Orthorhombic TbFe6Sn6 from first principles

The starting structure is Materials Project mp-21581.

Method
VASP relaxed the atoms and the lattice in PBE, with PBE PAW potentials (Fe_pv, Sn_d, Tb_3), a 520 eV cutoff, Gaussian smearing of 0.1 eV and 3×3×5 k-points along the computed cell's own vectors. The spins are collinear and spin–orbit coupling is left out, so no moment has an orbital part. An atom's moment is the part within a sphere round it, so the atoms' moments needn't add up to the cell's. In a test, such moments on V to Ni lay typically 0.2 to 0.4 μB from measured ordered moments. In a test, a search of spin orders like the one below ended with antiparallel spins for three in four known antiferromagnets, and with parallel ones for seven in eight ferromagnets.

Computing times, on virtual CPUs of a shared Intel Xeon server
Method | k-points | Work | Runs | Total CPU time
PBE (VASP) | 3×3×5 | 1 cell of 26 atoms, relaxed | 4 | 6 h
A total includes any relaxation, mostly from another method's geometry, and further runs for band edges, spin states, other properties or references, whose cells and meshes can differ.

The 4f electrons of Tb are frozen in the core, as in Tb³⁺, so no computed moment includes theirs. By Hund's rules the free ion has 9 μB, from spin and orbit together, and a crystal's field can lower that. The PBE formation energy is against the pure elements, each relaxed by the same method, and has no fitted corrections. In a test on known compounds, such values lay typically 0.05 eV per atom from measured enthalpies, and over 0.18 in one case of ten. It doesn't show whether the crystal is stable against other compounds.

Structure
The crystal is orthorhombic, Cmcm (No. 63), with a = 8.981 Å, b = 18.737 Å, c = 5.425 Å. These and the sites are of the conventional cell, and the computed one has 26 atoms.

Element | Site | Position | Spin moment in PBE, without the 4f electrons of Tb (μB)
Fe | 8d | 1/4, 1/4, 0 | 2.33
Fe | 8e | 0.2463, 0, 0 | 2.30
Fe | 8g | 0.2530, 0.3751, 1/4 | 2.31
Sn | 4c | 0, 0.0420, 3/4 | −0.08
Sn | 4c | 0, 0.4596, 1/4 | −0.07
Sn | 4c | 0, 0.2108, 3/4 | −0.07
Sn | 4c | 0, 0.2952, 1/4 | −0.07
Sn | 8g | 0.3369, 0.1244, 1/4 | −0.09
Tb | 4c | 0, 0.1278, 1/4 | −0.13

Results
Net spin moment of the 26-atom cell, without the 4f electrons of Tb: PBE gives 26.02 μB
Formation energy: PBE gives −0.108 eV/atom
Volume: PBE gives 17.55 Å³ per atom

In PBE the state given has parallel spins, and no gap or one of under 0.1 eV. Its spins started with sizes of 3 μB on Fe. The crystal was first relaxed from a start with parallel spins, and two other patterns of signs were then tried at that geometry. The first state is the one given. The nearest other had antiparallel spins that don't cancel, with a net moment of 21.31 μB for this cell, and lay 40 meV per atom of Fe above it. An order that wasn't tried may lie lower. The relaxation kept the symmetry of the atoms and their starting spins. Any distortions of under 0.02 Å were then averaged out.

Experiment
The measured lattice constant a is 8.92 Å (Idrissi et al., 1991), while PBE gives 8.981 Å. The measured lattice constant b is 18.62 Å (Idrissi et al., 1991), while PBE gives 18.737 Å. The measured lattice constant c is 5.39 Å (Idrissi et al., 1991), while PBE gives 5.425 Å.